Crystal record: ScInSb2 (P3m1)

ScInSb2 was derived from ScInN2 (P3m1; itself made from InN by substitution) by replacing N by Sb.

PBEsol: plane-wave DFT (VASP), gave the structure
HSE06: hybrid DFT (PySCF), at the PBEsol geometry
SevenNet-0: machine-learned potential, relaxed for itself
MS2: meta-GGA DFT (GPAW), at the PBEsol geometry

Computing times, on virtual CPUs of a shared server
Method | k-points | One run
PBEsol (VASP) | 8×8×4 | not given
MS2 (GPAW) | 8×8×4 | 4.2 min on 4 CPUs
HSE06 (PySCF) | 4×4×3 | not given
SevenNet-0 | n/a | under 1 s on 1 CPU
One run is the wall time to compute the 4-atom cell from scratch, at fixed geometry with those k-points, plus any analysis of its bands, orbitals and charges, which differs between methods.

The crystal is trigonal (P3m1). Its primitive cell in JSON:
{"lattice_angstrom": [[4.6769, 0.0, 0.0], [-2.3384, 4.0503, 0.0], [0.0, 0.0, 7.3647]], "species": ["Sb", "Sb", "Sc", "In"], "fractional": [[0.0, 0.0, 0.8761], [0.6667, 0.3333, 0.3908], [0.0, 0.0, 0.4878], [0.6667, 0.3333, 0.0052]]}

Sc has 4 Sb at 2.79 to 2.86 Å; In has 4 Sb at 2.84 to 2.86 Å.

Property | Method and value
Band gap (eV) | PBEsol gives 0.72, HSE06 gives 1.20, MS2 gives 0.89
Formation energy (eV/atom) | PBEsol gives −0.202, SevenNet-0 gives −0.280
Volume per atom (Å³) | PBEsol gives 34.88, SevenNet-0 gives 36.23
Bulk modulus (GPa) | PBEsol gives 40, SevenNet-0 gives 44
Harmonic-mean hole mass (m_e) | PBEsol gives 0.41
Shear modulus (GPa) | PBEsol gives 6, SevenNet-0 gives 8
Highest TO phonon at Γ (cm⁻¹) | PBEsol gives 237, SevenNet-0 gives 218

In PBEsol the gap is direct; the valence edge is mainly Sb p; the conduction edge is mainly In s, Sb s and Sb p.

At 0 K, PBEsol finds no imaginary vibration at the zone centre.